Relaxed structures: Si5Ge4Sn

Hydrostatic pressure was applied to Si5Ge4Sn. The atoms and the lattice relaxed at each pressure.

Si5Ge4Sn (Imm2), relaxed in GAM (VASP):
{"group": "Imm2", "cell": {"a": 4.022, "b": 4.028, "c": 28.633}, "sites": [["Ge", "2a", 0, 0, 0.1432], ["Ge", "2a", 0, 0, 0.5463], ["Ge", "2a", 0, 0, 0.7465], ["Ge", "2b", 0, 0.5, 0.6952], ["Si", "2a", 0, 0, 0.3617], ["Si", "2a", 0, 0, 0.9523], ["Si", "2b", 0, 0.5, 0.0949], ["Si", "2b", 0, 0.5, 0.4976], ["Si", "2b", 0, 0.5, 0.9066], ["Sn", "2b", 0, 0.5, 0.3058]]}

Si5Ge4Sn (Imm2), at 2 GPa, relaxed in HSE06 (VASP):
{"group": "Imm2", "cell": {"a": 3.95, "b": 3.954, "c": 28.023}, "sites": [["Ge", "2a", 0, 0, 0.6953], ["Ge", "2b", 0, 0.5, 0.1446], ["Ge", "2b", 0, 0.5, 0.5478], ["Ge", "2b", 0, 0.5, 0.7453], ["Si", "2a", 0, 0, 0.0963], ["Si", "2a", 0, 0, 0.4992], ["Si", "2a", 0, 0, 0.9058], ["Si", "2b", 0, 0.5, 0.3596], ["Si", "2b", 0, 0.5, 0.9526], ["Sn", "2a", 0, 0, 0.3034]]}

Si5Ge4Sn (Imm2), at 2 GPa, relaxed in PBEsol (VASP):
{"group": "Imm2", "cell": {"a": 3.944, "b": 3.951, "c": 27.966}, "sites": [["Ge", "2a", 0, 0, 0.1444], ["Ge", "2a", 0, 0, 0.5478], ["Ge", "2a", 0, 0, 0.7451], ["Ge", "2b", 0, 0.5, 0.6952], ["Si", "2a", 0, 0, 0.3598], ["Si", "2a", 0, 0, 0.9527], ["Si", "2b", 0, 0.5, 0.0963], ["Si", "2b", 0, 0.5, 0.4992], ["Si", "2b", 0, 0.5, 0.906], ["Sn", "2b", 0, 0.5, 0.3035]]}

Si5Ge4Sn (Imm2), at 2 GPa, relaxed in r2SCAN (VASP):
{"group": "Imm2", "cell": {"a": 3.949, "b": 3.954, "c": 28.048}, "sites": [["Ge", "2a", 0, 0, 0.1446], ["Ge", "2a", 0, 0, 0.5479], ["Ge", "2a", 0, 0, 0.7451], ["Ge", "2b", 0, 0.5, 0.6952], ["Si", "2a", 0, 0, 0.3597], ["Si", "2a", 0, 0, 0.9527], ["Si", "2b", 0, 0.5, 0.0964], ["Si", "2b", 0, 0.5, 0.4993], ["Si", "2b", 0, 0.5, 0.9059], ["Sn", "2b", 0, 0.5, 0.3033]]}

Si5Ge4Sn (Imm2), at 2 GPa, relaxed in GAM (VASP):
{"group": "Imm2", "cell": {"a": 3.986, "b": 3.991, "c": 28.374}, "sites": [["Ge", "2a", 0, 0, 0.6952], ["Ge", "2b", 0, 0.5, 0.1432], ["Ge", "2b", 0, 0.5, 0.5464], ["Ge", "2b", 0, 0.5, 0.7463], ["Si", "2a", 0, 0, 0.0949], ["Si", "2a", 0, 0, 0.4977], ["Si", "2a", 0, 0, 0.9066], ["Si", "2b", 0, 0.5, 0.3617], ["Si", "2b", 0, 0.5, 0.9523], ["Sn", "2a", 0, 0, 0.3056]]}

Si5Ge4Sn (Imm2), at 4 GPa, relaxed in HSE06 (VASP):
{"group": "Imm2", "cell": {"a": 3.921, "b": 3.926, "c": 27.822}, "sites": [["Ge", "2a", 0, 0, 0.6953], ["Ge", "2b", 0, 0.5, 0.1446], ["Ge", "2b", 0, 0.5, 0.5478], ["Ge", "2b", 0, 0.5, 0.7452], ["Si", "2a", 0, 0, 0.0964], ["Si", "2a", 0, 0, 0.4992], ["Si", "2a", 0, 0, 0.9058], ["Si", "2b", 0, 0.5, 0.3597], ["Si", "2b", 0, 0.5, 0.9526], ["Sn", "2a", 0, 0, 0.3034]]}

Si5Ge4Sn (Imm2), at 4 GPa, relaxed in PBEsol (VASP):
{"group": "Imm2", "cell": {"a": 3.915, "b": 3.923, "c": 27.744}, "sites": [["Ge", "2a", 0, 0, 0.6951], ["Ge", "2b", 0, 0.5, 0.1443], ["Ge", "2b", 0, 0.5, 0.5477], ["Ge", "2b", 0, 0.5, 0.745], ["Si", "2a", 0, 0, 0.0962], ["Si", "2a", 0, 0, 0.4992], ["Si", "2a", 0, 0, 0.9061], ["Si", "2b", 0, 0.5, 0.36], ["Si", "2b", 0, 0.5, 0.9528], ["Sn", "2a", 0, 0, 0.3035]]}

Si5Ge4Sn (Imm2), at 4 GPa, relaxed in r2SCAN (VASP):
{"group": "Imm2", "cell": {"a": 3.921, "b": 3.926, "c": 27.847}, "sites": [["Ge", "2a", 0, 0, 0.1445], ["Ge", "2a", 0, 0, 0.5479], ["Ge", "2a", 0, 0, 0.745], ["Ge", "2b", 0, 0.5, 0.6952], ["Si", "2a", 0, 0, 0.3597], ["Si", "2a", 0, 0, 0.9527], ["Si", "2b", 0, 0.5, 0.0964], ["Si", "2b", 0, 0.5, 0.4993], ["Si", "2b", 0, 0.5, 0.9059], ["Sn", "2b", 0, 0.5, 0.3032]]}

Si5Ge4Sn (Imm2), at 4 GPa, relaxed in GAM (VASP):
{"group": "Imm2", "cell": {"a": 3.955, "b": 3.959, "c": 28.145}, "sites": [["Ge", "2a", 0, 0, 0.6951], ["Ge", "2b", 0, 0.5, 0.1432], ["Ge", "2b", 0, 0.5, 0.5465], ["Ge", "2b", 0, 0.5, 0.7462], ["Si", "2a", 0, 0, 0.095], ["Si", "2a", 0, 0, 0.4977], ["Si", "2a", 0, 0, 0.9066], ["Si", "2b", 0, 0.5, 0.3617], ["Si", "2b", 0, 0.5, 0.9524], ["Sn", "2a", 0, 0, 0.3056]]}

Si5Ge4Sn (Imm2), at 6 GPa, relaxed in HSE06 (VASP):
{"group": "Imm2", "cell": {"a": 3.896, "b": 3.901, "c": 27.642}, "sites": [["Ge", "2a", 0, 0, 0.1446], ["Ge", "2a", 0, 0, 0.5478], ["Ge", "2a", 0, 0, 0.7451], ["Ge", "2b", 0, 0.5, 0.6953], ["Si", "2a", 0, 0, 0.3597], ["Si", "2a", 0, 0, 0.9527], ["Si", "2b", 0, 0.5, 0.0964], ["Si", "2b", 0, 0.5, 0.4992], ["Si", "2b", 0, 0.5, 0.9059], ["Sn", "2b", 0, 0.5, 0.3034]]}

Si5Ge4Sn (Imm2), at 6 GPa, relaxed in PBEsol (VASP):
{"group": "Imm2", "cell": {"a": 3.888, "b": 3.897, "c": 27.547}, "sites": [["Ge", "2a", 0, 0, 0.1442], ["Ge", "2a", 0, 0, 0.5477], ["Ge", "2a", 0, 0, 0.7449], ["Ge", "2b", 0, 0.5, 0.6951], ["Si", "2a", 0, 0, 0.3601], ["Si", "2a", 0, 0, 0.9529], ["Si", "2b", 0, 0.5, 0.0962], ["Si", "2b", 0, 0.5, 0.4993], ["Si", "2b", 0, 0.5, 0.9062], ["Sn", "2b", 0, 0.5, 0.3036]]}

Si5Ge4Sn (Imm2), at 6 GPa, relaxed in r2SCAN (VASP):
{"group": "Imm2", "cell": {"a": 3.895, "b": 3.9, "c": 27.664}, "sites": [["Ge", "2a", 0, 0, 0.6951], ["Ge", "2b", 0, 0.5, 0.1445], ["Ge", "2b", 0, 0.5, 0.548], ["Ge", "2b", 0, 0.5, 0.7449], ["Si", "2a", 0, 0, 0.0964], ["Si", "2a", 0, 0, 0.4994], ["Si", "2a", 0, 0, 0.9059], ["Si", "2b", 0, 0.5, 0.3598], ["Si", "2b", 0, 0.5, 0.9528], ["Sn", "2a", 0, 0, 0.3032]]}

Si5Ge4Sn (Imm2), at 6 GPa, relaxed in GAM (VASP):
{"group": "Imm2", "cell": {"a": 3.926, "b": 3.93, "c": 27.939}, "sites": [["Ge", "2a", 0, 0, 0.1433], ["Ge", "2a", 0, 0, 0.5465], ["Ge", "2a", 0, 0, 0.7461], ["Ge", "2b", 0, 0.5, 0.6951], ["Si", "2a", 0, 0, 0.3617], ["Si", "2a", 0, 0, 0.9524], ["Si", "2b", 0, 0.5, 0.095], ["Si", "2b", 0, 0.5, 0.4978], ["Si", "2b", 0, 0.5, 0.9066], ["Sn", "2b", 0, 0.5, 0.3055]]}
